Relaxed structures: Cs3H2F

Films of Cs3H2F with (001) faces were cut to different thicknesses. Each has the bulk's composition, and bare surfaces. Indices refer to the conventional cell of the ordered crystal (Immm). On the cubic axes of the simpler crystal in which H and F aren't told apart, (001) is of the type {110}. The in-plane lattice was held at the bulk's, and all atoms relaxed.

Cs3H2F (Immm), relaxed in r2SCAN+D3(BJ)-ATM (our DFT code):
{"group": "Immm", "cell": {"a": 4.361, "b": 6.184, "c": 13.177}, "sites": [["Cs", "2a", 0, 0, 0], ["Cs", "4i", 0, 0, 0.3422], ["F", "2d", 0, 0.5, 0], ["H", "4j", 0, 0.5, 0.332]]}

Cs3H2F (Immm), relaxed in BLYP (SIESTA):
{"group": "Immm", "cell": {"a": 4.516, "b": 6.412, "c": 13.632}, "sites": [["Cs", "2a", 0, 0, 0], ["Cs", "4i", 0, 0, 0.3421], ["F", "2d", 0, 0.5, 0], ["H", "4j", 0, 0.5, 0.3336]]}

The (001) surface of Cs3H2F (Immm), 6.5 Å film, relaxed in HSE06 (our DFT code):
6
Lattice="6.271 0 0 0 4.4203 0 0 0 17.3732" pbc="T T F"
Cs 0 0 6.627
H 3.135 0 6.591
F 0 2.21 8.687
Cs 3.135 2.21 8.687
Cs 0 0 10.746
H 3.135 0 10.782

The (001) surface of Cs3H2F (Immm), 6.5 Å film, relaxed in PBEsol (our DFT code):
6
Lattice="6.1321 0 0 0 4.3242 0 0 0 17.3732" pbc="T T F"
H 3.066 0 6.618
Cs 0 0 6.662
F 0 2.162 8.687
Cs 3.066 2.162 8.687
Cs 0 0 10.712
H 3.066 0 10.755

The (001) surface of Cs3H2F (Immm), 6.5 Å film, relaxed in r2SCAN (our DFT code):
6
Lattice="6.2254 0 0 0 4.3886 0 0 0 17.3732" pbc="T T F"
Cs 0 0 6.643
H 3.113 0 6.575
F 0 2.194 8.687
Cs 3.113 2.194 8.687
Cs 0 0 10.73
H 3.113 0 10.798

The (001) surface of Cs3H2F (Immm), 6.5 Å film, relaxed in r2SCAN+D3(BJ)-ATM (our DFT code):
6
Lattice="6.1831 0 0 0 4.3616 0 0 0 17.3732" pbc="T T F"
Cs 0 0 6.635
H 3.092 0 6.569
F 0 2.181 8.687
Cs 3.092 2.181 8.687
Cs 0 0 10.738
H 3.092 0 10.804

The (001) surface of Cs3H2F (Immm), 6.5 Å film, relaxed in BLYP (SIESTA):
6
Lattice="6.4123 0 0 0 4.5169 0 0 0 17.3732" pbc="T T F"
Cs 0 0 6.6
H 3.206 0 6.554
F 0 2.258 8.687
Cs 3.206 2.258 8.687
Cs 0 0 10.773
H 3.206 0 10.819

The (001) surface of Cs3H2F (Immm), 13.0 Å film, relaxed in HSE06 (our DFT code):
12
Lattice="6.271 0 0 0 4.4203 0 0 0 23.8971" pbc="T T F"
Cs 0 0 6.529
H 3.135 0 6.617
F 0 2.21 8.44
Cs 3.135 2.21 8.616
Cs 0 0 10.713
H 3.135 0 10.965
H 0 2.21 12.932
Cs 3.135 2.21 13.185
Cs 0 0 15.281
F 3.135 0 15.457
H 0 2.21 17.28
Cs 3.135 2.21 17.368

The (001) surface of Cs3H2F (Immm), 13.0 Å film, relaxed in PBEsol (our DFT code):
12
Lattice="6.1321 0 0 0 4.3242 0 0 0 23.8971" pbc="T T F"
Cs 0 0 6.619
H 3.066 0 6.728
F 0 2.162 8.507
Cs 3.066 2.162 8.711
Cs 0 0 10.722
H 3.066 0 11.004
H 0 2.162 12.893
Cs 3.066 2.162 13.175
Cs 0 0 15.186
F 3.066 0 15.39
H 0 2.162 17.169
Cs 3.066 2.162 17.278

The (001) surface of Cs3H2F (Immm), 13.0 Å film, relaxed in r2SCAN (our DFT code):
12
Lattice="6.2254 0 0 0 4.3886 0 0 0 23.8971" pbc="T T F"
Cs 0 0 6.548
H 3.113 0 6.633
F 0 2.194 8.469
Cs 3.113 2.194 8.67
Cs 0 0 10.675
H 3.113 0 10.989
H 0 2.194 12.908
Cs 3.113 2.194 13.222
Cs 0 0 15.228
F 3.113 0 15.428
H 0 2.194 17.264
Cs 3.113 2.194 17.349

The (001) surface of Cs3H2F (Immm), 13.0 Å film, relaxed in r2SCAN+D3(BJ)-ATM (our DFT code):
12
Lattice="6.1831 0 0 0 4.3616 0 0 0 23.8971" pbc="T T F"
Cs 0 0 6.553
H 3.092 0 6.642
F 0 2.181 8.483
Cs 3.092 2.181 8.69
Cs 0 0 10.682
H 3.092 0 10.995
H 0 2.181 12.902
Cs 3.092 2.181 13.216
Cs 0 0 15.207
F 3.092 0 15.414
H 0 2.181 17.255
Cs 3.092 2.181 17.344

The (001) surface of Cs3H2F (Immm), 13.0 Å film, relaxed in BLYP (SIESTA):
12
Lattice="6.4123 0 0 0 4.5169 0 0 0 23.8971" pbc="T T F"
Cs 0 0 6.444
H 3.206 0 6.51
F 0 2.258 8.365
Cs 3.206 2.258 8.516
Cs 0 0 10.705
H 3.206 0 10.939
H 0 2.258 12.958
Cs 3.206 2.258 13.192
Cs 0 0 15.381
F 3.206 0 15.532
H 0 2.258 17.387
Cs 3.206 2.258 17.453

The (001) surface of Cs3H2F (Immm), 19.6 Å film, relaxed in HSE06 (our DFT code):
18
Lattice="6.271 0 0 0 4.4203 0 0 0 30.4211" pbc="T T F"
Cs 0 0 6.48
H 3.135 0 6.537
F 0 2.21 8.408
Cs 3.135 2.21 8.541
Cs 0 0 10.667
H 3.135 0 10.85
H 0 2.21 12.958
Cs 3.135 2.21 13.106
Cs 0 0 15.211
F 3.135 0 15.211
Cs 3.135 2.21 17.315
H 0 2.21 17.463
H 3.135 0 19.571
Cs 0 0 19.754
Cs 3.135 2.21 21.88
F 0 2.21 22.013
Cs 0 0 23.941
H 3.135 0 23.884

The (001) surface of Cs3H2F (Immm), 19.6 Å film, relaxed in PBEsol (our DFT code):
18
Lattice="6.1321 0 0 0 4.3242 0 0 0 30.4211" pbc="T T F"
Cs 0 0 6.634
H 3.066 0 6.698
F 0 2.162 8.539
Cs 3.066 2.162 8.686
Cs 0 0 10.747
H 3.066 0 10.941
H 0 2.162 12.992
Cs 3.066 2.162 13.146
Cs 0 0 15.211
F 3.066 0 15.211
Cs 3.066 2.162 17.275
H 0 2.162 17.429
H 3.066 0 19.48
Cs 0 0 19.675
Cs 3.066 2.162 21.735
F 0 2.162 21.882
H 3.066 0 23.723
Cs 0 0 23.787

The (001) surface of Cs3H2F (Immm), 19.6 Å film, relaxed in r2SCAN (our DFT code):
18
Lattice="6.2254 0 0 0 4.3886 0 0 0 30.4211" pbc="T T F"
Cs 0 0 6.508
H 3.113 0 6.548
F 0 2.194 8.445
Cs 3.113 2.194 8.588
Cs 0 0 10.645
H 3.113 0 10.872
H 0 2.194 12.953
Cs 3.113 2.194 13.135
Cs 0 0 15.211
F 3.113 0 15.211
Cs 3.113 2.194 17.286
H 0 2.194 17.468
H 3.113 0 19.549
Cs 0 0 19.776
Cs 3.113 2.194 21.833
F 0 2.194 21.976
Cs 0 0 23.913
H 3.113 0 23.873

The (001) surface of Cs3H2F (Immm), 19.6 Å film, relaxed in r2SCAN+D3(BJ)-ATM (our DFT code):
18
Lattice="6.1831 0 0 0 4.3616 0 0 0 30.4211" pbc="T T F"
Cs 0 0 6.532
H 3.092 0 6.575
F 0 2.181 8.478
Cs 3.092 2.181 8.625
Cs 0 0 10.674
H 3.092 0 10.895
H 0 2.181 12.963
Cs 3.092 2.181 13.139
Cs 0 0 15.211
F 3.092 0 15.211
Cs 3.092 2.181 17.282
H 0 2.181 17.458
H 3.092 0 19.526
Cs 0 0 19.747
Cs 3.092 2.181 21.796
F 0 2.181 21.943
H 3.092 0 23.846
Cs 0 0 23.889

The (001) surface of Cs3H2F (Immm), 19.6 Å film, relaxed in BLYP (SIESTA):
18
Lattice="6.4123 0 0 0 4.5169 0 0 0 30.4211" pbc="T T F"
Cs 0 0 6.308
H 3.206 0 6.349
F 0 2.258 8.247
Cs 3.206 2.258 8.366
Cs 0 0 10.567
H 3.206 0 10.746
H 0 2.258 12.915
Cs 3.206 2.258 13.061
Cs 0 0 15.211
F 3.206 0 15.211
Cs 3.206 2.258 17.36
H 0 2.258 17.506
H 3.206 0 19.675
Cs 0 0 19.854
Cs 3.206 2.258 22.055
F 0 2.258 22.174
Cs 0 0 24.113
H 3.206 0 24.072
